Ge5Si9 (Imm2)

The starting structure is that of Si (Fd-3m), with 5/14 of the Si replaced by Ge in one ordered arrangement.

We optimised the atoms and lattice with plane-wave PBEsol in VASP, keeping the symmetry. For comparison we relaxed it with the machine-learned potential SevenNet-l3i5.

Computing times, on virtual CPUs of a shared server
Method | k-points | One run
PBEsol (VASP) | 6×6×6 | 2.1 min on 6 CPUs
revTPSS (VASP) | 6×6×6 | 9.4 min on 2 CPUs
SevenNet-l3i5 | n/a | under 1 s on 1 CPU
One run is the wall time to compute the 14-atom cell from scratch, at fixed geometry with those k-points, plus any analysis of its bands, orbitals and charges, which differs between methods.

The crystal is orthorhombic (Imm2). Its primitive cell in extended XYZ format, in Å:
14
Lattice="0 -3.9017 0 -3.9032 0 0 1.9516 -1.9509 -19.2493" pbc="T T T"
Si -1.952 -3.902 -4.038
Si 0 -3.902 -2.704
Si 0 -1.951 -6.82
Si 0 -3.902 -8.15
Si -1.952 -3.902 -15.256
Si 0 -1.951 -17.932
Si -1.952 -1.951 -16.592
Si 0 -1.951 -1.363
Si -1.952 -1.951 -0.023
Ge -1.952 -1.951 -5.429
Ge -1.952 -3.902 -9.536
Ge 0 -1.951 -12.423
Ge -1.952 -1.951 -10.983
Ge 0 -3.902 -13.871

At 0 K, local-orbital PBEsol in the program CP2K finds no imaginary vibration at the zone centre.

Method | Formation energy (eV/atom) | Bulk modulus (GPa) | Shear modulus (GPa)
PBEsol | 0.014 | n/a | n/a
SevenNet-l3i5 | 0.007 | 82 | 41